Relaxed structures: HfC

In HfC, a fraction x of the C atoms was replaced by N. Every composition used one cell of 8 atoms with 4 of these sites, and the atoms and the lattice relaxed.

Hf4C3N (Pm-3m), relaxed in PBEsol (VASP):
{"group": "Pm-3m", "cell": {"a": 4.577}, "sites": [["C", "3d", 0, 0, 0.5], ["Hf", "1a", 0, 0, 0], ["Hf", "3c", 0, 0.5, 0.5], ["N", "1b", 0.5, 0.5, 0.5]]}

Hf2CN (P4/mmm), relaxed in PBEsol (VASP):
{"group": "P4/mmm", "cell": {"a": 3.217, "c": 4.546}, "sites": [["C", "1c", 0.5, 0.5, 0], ["Hf", "1a", 0, 0, 0], ["Hf", "1d", 0.5, 0.5, 0.5], ["N", "1b", 0, 0, 0.5]]}

Hf4CN3 (Pm-3m), relaxed in PBEsol (VASP):
{"group": "Pm-3m", "cell": {"a": 4.519}, "sites": [["C", "1a", 0, 0, 0], ["Hf", "1b", 0.5, 0.5, 0.5], ["Hf", "3d", 0, 0, 0.5], ["N", "3c", 0, 0.5, 0.5]]}
